Relaxed structures: LiF

One point defect at a time was put into LiF: Li vacancy; F vacancy; F interstitial. The perfect cell has 32 atoms. Its lattice was held, and the atoms relaxed.

LiF (Fm-3m), relaxed in r2SCAN:
{"group": "Fm-3m", "cell": {"a": 3.99}, "sites": [["F", "4b", 0, 0, 0.5], ["Li", "4a", 0, 0, 0]]}

A neutral Li vacancy in LiF (Fm-3m), 32-atom cell, spin-polarized, relaxed in r2SCAN:
{"group": "Im-3m", "cell": {"a": 7.981}, "sites": [["F", "8c", 0.25, 0.25, 0.25], ["F", "12d", 0, 0.25, 0.5], ["F", "12e", 0, 0, 0.2609], ["Li", "6b", 0, 0, 0.5], ["Li", "24h", 0, 0.2451, 0.2451]]}

A neutral F vacancy in LiF (Fm-3m), 32-atom cell, spin-polarized, relaxed in r2SCAN:
{"group": "Im-3m", "cell": {"a": 7.981}, "sites": [["F", "6b", 0, 0, 0.5], ["F", "24h", 0, 0.251, 0.251], ["Li", "8c", 0.25, 0.25, 0.25], ["Li", "12d", 0, 0.25, 0.5], ["Li", "12e", 0, 0, 0.2545]]}

A neutral F interstitial in LiF (Fm-3m), 32-atom cell, spin-polarized, relaxed in r2SCAN:
33
Lattice="3.9904 3.9904 -3.9904 3.9904 -3.9904 3.9904 3.9904 -3.9904 -3.9904" pbc="T T T"
F 6.003 -1.982 -5.953
Li 7.999 -1.994 -5.941
F 7.878 -0.106 -5.907
Li 5.991 0.014 -5.941
Li 6.027 -1.957 -4.113
Li 4.008 -3.977 -3.958
Li 7.999 -3.976 -3.958
Li 4.008 0.014 -3.958
F 7.976 -1.981 -3.935
F 6.003 -0.008 -3.935
F 9.948 -3.856 -3.838
F 4.128 1.963 -3.838
F 5.484 -2.501 -2.483
F 6.003 -5.972 -1.962
Li 7.999 -5.959 -1.975
F 7.976 -3.954 -1.962
F 2.013 -1.981 -1.962
Li 8.153 -2.005 -1.985
Li 2.025 0.014 -1.975
F 4.03 -0.008 -1.962
Li 5.98 0.169 -1.985
Li 6.027 -4.131 -1.939
Li 3.853 -1.958 -1.939
F 6.522 -1.462 -1.443
F 7.878 -5.926 -0.087
F 2.059 -0.107 -0.087
Li 5.991 -5.959 0.033
Li 4.008 -3.976 0.033
F 6.003 -3.954 0.011
Li 2.026 -1.994 0.033
F 4.03 -1.981 0.011
Li 5.98 -2.005 0.188
F 4.128 -3.857 1.983

A neutral F interstitial in LiF (Fm-3m), 32-atom cell, spin-polarized, relaxed in PBE:
33
Lattice="4.068 4.068 -4.068 4.068 -4.068 4.068 4.068 -4.068 -4.068" pbc="T T T"
F 6.12 -2.02 -6.068
Li 8.154 -2.028 -6.061
Li 6.112 0.014 -6.061
F 8.027 -0.113 -6.021
Li 6.15 -1.989 -4.187
Li 4.084 -4.056 -4.033
Li 8.154 -4.054 -4.035
F 8.132 -2.02 -4.013
Li 4.086 0.014 -4.035
F 6.12 -0.008 -4.013
F 10.139 -3.927 -3.907
F 4.213 1.999 -3.907
F 5.585 -2.555 -2.535
F 6.12 -6.088 -2.001
Li 8.154 -6.08 -2.008
Li 6.152 -4.207 -1.97
F 8.133 -4.032 -2.001
Li 8.307 -2.051 -2.033
F 2.052 -2.02 -2.001
Li 3.933 -1.988 -1.97
Li 2.06 0.014 -2.008
F 4.108 -0.007 -2.001
Li 6.089 0.167 -2.033
F 6.656 -1.484 -1.464
F 8.028 -6.039 -0.093
F 2.101 -0.112 -0.093
Li 6.113 -6.08 0.033
Li 4.086 -4.054 0.033
F 6.12 -4.032 0.012
Li 2.06 -2.027 0.033
F 4.108 -2.02 0.012
Li 6.088 -2.052 0.187
F 4.213 -3.927 2.018
